Relaxed structures: CuAlO2

In CuAlO2, one O atom in 14 was replaced by H, As or Br. All runs used one cell of 28 atoms, in which the atoms and the lattice relaxed.

CuAlO2 (R-3m), relaxed in r2SCAN+D3(BJ)-ATM:
{"group": "R-3m", "cell": {"a": 2.836, "c": 16.92}, "sites": [["Al", "3b", 0, 0, 0.5], ["Cu", "3a", 0, 0, 0], ["O", "6c", 0, 0, 0.1098]]}

CuAlO2 (R-3m), relaxed in HISS:
{"group": "R-3m", "cell": {"a": 2.845, "c": 16.864}, "sites": [["Al", "3b", 0, 0, 0.5], ["Cu", "3a", 0, 0, 0], ["O", "6c", 0, 0, 0.1099]]}

H substituting for O in CuAlO2 (R-3m), 1 in 14, spin-polarized, relaxed in r2SCAN:
{"group": "R3", "cell": {"a": 7.507, "c": 17.11}, "sites": [["Al", "3a", 0, 0, 0.5001], ["Al", "9b", 0.0457, 0.2363, 0.1685], ["Al", "9b", 0.137, 0.7163, 0.496], ["Cu", "3a", 0, 0, 0.9975], ["Cu", "9b", 0.0587, 0.2512, 0.6666], ["Cu", "9b", 0.1376, 0.7274, 0], ["H", "3a", 0, 0, 0.8902], ["O", "3a", 0, 0, 0.1157], ["O", "9b", 0.0474, 0.2339, 0.7779], ["O", "9b", 0.0502, 0.2404, 0.5561], ["O", "9b", 0.1382, 0.716, 0.8908], ["O", "9b", 0.1468, 0.7189, 0.1096]]}

H substituting for O in CuAlO2 (R-3m), 1 in 14, spin-polarized, relaxed in PBEsol:
{"group": "R3", "cell": {"a": 7.525, "c": 17.04}, "sites": [["Al", "3a", 0, 0, 0.5001], ["Al", "9b", 0.0456, 0.2363, 0.1681], ["Al", "9b", 0.1369, 0.7164, 0.4962], ["Cu", "3a", 0, 0, 0.996], ["Cu", "9b", 0.0581, 0.2507, 0.6667], ["Cu", "9b", 0.1374, 0.7266, 0.9999], ["H", "3a", 0, 0, 0.8939], ["O", "3a", 0, 0, 0.1143], ["O", "9b", 0.0474, 0.2334, 0.7778], ["O", "9b", 0.0499, 0.2402, 0.5564], ["O", "9b", 0.1386, 0.7155, 0.8909], ["O", "9b", 0.1471, 0.7189, 0.1092]]}

H substituting for O in CuAlO2 (R-3m), 1 in 14, spin-polarized, relaxed in r2SCAN+D3(BJ)-ATM:
{"group": "R3", "cell": {"a": 7.483, "c": 17.082}, "sites": [["Al", "3a", 0, 0, 0.4999], ["Al", "9b", 0.0496, 0.8039, 0.1706], ["Al", "9b", 0.1427, 0.4303, 0.4982], ["Cu", "3a", 0, 0, 0.0026], ["Cu", "9b", 0.0607, 0.8046, 0.6667], ["Cu", "9b", 0.1409, 0.4157, 0], ["H", "3a", 0, 0, 0.1098], ["O", "3a", 0, 0, 0.8846], ["O", "9b", 0.0493, 0.805, 0.7758], ["O", "9b", 0.0522, 0.8135, 0.5571], ["O", "9b", 0.1431, 0.4262, 0.1105], ["O", "9b", 0.1468, 0.4327, 0.8888]]}

As substituting for O in CuAlO2 (R-3m), 1 in 14, spin-polarized, relaxed in r2SCAN:
{"group": "R3", "cell": {"a": 7.657, "c": 17.523}, "sites": [["Al", "3a", 0, 0, 0.5041], ["Al", "9b", 0.0524, 0.7971, 0.1773], ["Al", "9b", 0.1376, 0.4284, 0.4943], ["As", "3a", 0, 0, 0.0858], ["Cu", "3a", 0, 0, 0.971], ["Cu", "9b", 0.0537, 0.8037, 0.6689], ["Cu", "9b", 0.1443, 0.4211, 0.0037], ["O", "3a", 0, 0, 0.8718], ["O", "9b", 0.0405, 0.8006, 0.7768], ["O", "9b", 0.0552, 0.8155, 0.5605], ["O", "9b", 0.144, 0.4264, 0.8926], ["O", "9b", 0.1476, 0.4367, 0.1149]]}

As substituting for O in CuAlO2 (R-3m), 1 in 14, spin-polarized, relaxed in PBEsol:
{"group": "R3", "cell": {"a": 7.665, "c": 17.464}, "sites": [["Al", "3a", 0, 0, 0.4961], ["Al", "9b", 0.0422, 0.2385, 0.1729], ["Al", "9b", 0.1304, 0.7189, 0.4886], ["As", "3a", 0, 0, 0.9137], ["Cu", "3a", 0, 0, 0.0293], ["Cu", "9b", 0.0594, 0.2506, 0.6629], ["Cu", "9b", 0.136, 0.7238, 0.9979], ["O", "3a", 0, 0, 0.1288], ["O", "9b", 0.0453, 0.2305, 0.5523], ["O", "9b", 0.051, 0.2409, 0.7732], ["O", "9b", 0.1333, 0.7076, 0.8904], ["O", "9b", 0.15, 0.7235, 0.1059]]}

As substituting for O in CuAlO2 (R-3m), 1 in 14, spin-polarized, relaxed in r2SCAN+D3(BJ)-ATM:
{"group": "R3", "cell": {"a": 7.631, "c": 17.499}, "sites": [["Al", "3a", 0, 0, 0.4959], ["Al", "9b", 0.0425, 0.2384, 0.1723], ["Al", "9b", 0.1305, 0.719, 0.4893], ["As", "3a", 0, 0, 0.9143], ["Cu", "3a", 0, 0, 0.0291], ["Cu", "9b", 0.0565, 0.2454, 0.6629], ["Cu", "9b", 0.1373, 0.7204, 0.9978], ["O", "3a", 0, 0, 0.1282], ["O", "9b", 0.0445, 0.2301, 0.5519], ["O", "9b", 0.0509, 0.2402, 0.7739], ["O", "9b", 0.1339, 0.7072, 0.8899], ["O", "9b", 0.149, 0.7223, 0.1061]]}

As substituting for O in CuAlO2 (R-3m), 1 in 14, spin-polarized, relaxed in HISS:
{"group": "R3", "cell": {"a": 7.652, "c": 17.469}, "sites": [["Al", "3a", 0, 0, 0.4959], ["Al", "9b", 0.0425, 0.2383, 0.1723], ["Al", "9b", 0.1298, 0.7192, 0.4891], ["As", "3a", 0, 0, 0.915], ["Cu", "3a", 0, 0, 0.0305], ["Cu", "9b", 0.0575, 0.2473, 0.6627], ["Cu", "9b", 0.138, 0.7212, 0.9976], ["O", "3a", 0, 0, 0.1295], ["O", "9b", 0.0444, 0.2305, 0.5514], ["O", "9b", 0.0511, 0.2398, 0.7741], ["O", "9b", 0.1329, 0.7075, 0.8897], ["O", "9b", 0.1485, 0.7214, 0.106]]}

Br substituting for O in CuAlO2 (R-3m), 1 in 14, relaxed in r2SCAN:
28
Lattice="-2.902 -3.3851 -5.8776 1.4536 -4.137 5.8217 -4.315 0.8729 5.8432" pbc="T T T"
Br -2.79 -3.222 -4.827
O -1.486 -2.463 -2.194
O -2.832 -4.909 -1.977
O -4.265 -2.519 -1.997
Cu -0.763 -1.207 -0.615
Cu -2.99 -4.949 0.004
Cu -4.09 -2.533 -0.007
Cu -1.682 -3.028 0.349
O -2.872 -4.912 1.996
O -4.214 -2.456 1.957
O -1.418 -2.414 2.176
Al -4.335 -0.742 2.755
Al -4.3 -5.814 2.908
Al 0.075 -3.218 2.941
Al -1.44 -5.631 2.975
Al -5.613 -3.315 3.011
Al -2.857 -3.257 3.024
Al -1.522 -0.832 3.129
O -4.263 -4.136 3.958
O -1.407 -4.099 3.994
O -2.935 -1.601 4.016
Cu -4.291 -3.944 5.843
Cu -1.465 -4.149 5.889
Cu -2.874 -1.625 5.917
O -4.33 -3.945 7.734
O -1.377 -4.104 7.789
O -2.787 -1.518 7.826
O -2.854 -3.254 9.627

Br substituting for O in CuAlO2 (R-3m), 1 in 14, relaxed in PBEsol:
28
Lattice="-2.9085 -3.4003 -5.8366 1.456 -4.1479 5.7772 -4.3196 0.8776 5.7995" pbc="T T T"
Br -2.799 -3.242 -4.749
O -1.487 -2.48 -2.147
O -4.277 -2.528 -1.964
O -2.846 -4.94 -1.945
Cu -0.748 -1.166 -0.596
Cu -2.995 -4.962 0.006
Cu -4.1 -2.54 -0.009
Cu -1.659 -3.032 0.297
O -4.227 -2.466 1.925
O -2.88 -4.935 1.962
O -1.418 -2.422 2.133
Al -4.335 -0.751 2.745
Al -4.309 -5.833 2.882
Al 0.069 -3.233 2.915
Al -1.442 -5.658 2.957
Al -5.63 -3.328 2.989
Al -2.861 -3.268 2.982
Al -1.515 -0.83 3.093
O -4.267 -4.154 3.927
O -1.414 -4.106 3.96
O -2.943 -1.606 3.974
Cu -1.467 -4.155 5.839
Cu -4.285 -3.966 5.799
Cu -2.899 -1.63 5.864
O -1.376 -4.109 7.723
O -4.333 -3.969 7.675
O -2.795 -1.522 7.759
O -2.856 -3.254 9.566

Br substituting for O in CuAlO2 (R-3m), 1 in 14, relaxed in r2SCAN+D3(BJ)-ATM:
28
Lattice="-2.8968 -3.3825 -5.8679 1.4527 -4.1184 5.8024 -4.2977 0.8773 5.826" pbc="T T T"
Br -2.78 -3.212 -4.82
O -1.484 -2.462 -2.186
O -2.827 -4.9 -1.978
O -4.253 -2.515 -1.995
Cu -0.776 -1.198 -0.604
Cu -2.989 -4.944 -0.005
Cu -4.076 -2.522 -0.013
Cu -1.668 -3.036 0.337
O -4.2 -2.445 1.944
O -2.86 -4.894 1.979
O -1.41 -2.4 2.158
Al -4.317 -0.737 2.753
Al -4.284 -5.793 2.894
Al 0.076 -3.205 2.931
Al -1.433 -5.613 2.958
Al -5.594 -3.302 2.994
Al -2.846 -3.243 3.006
Al -1.514 -0.824 3.114
O -4.246 -4.123 3.939
O -1.401 -4.08 3.976
O -2.925 -1.593 3.998
Cu -4.264 -3.935 5.821
Cu -1.465 -4.118 5.867
Cu -2.864 -1.617 5.895
O -4.308 -3.924 7.708
O -1.366 -4.077 7.763
O -2.772 -1.503 7.801
O -2.839 -3.233 9.603
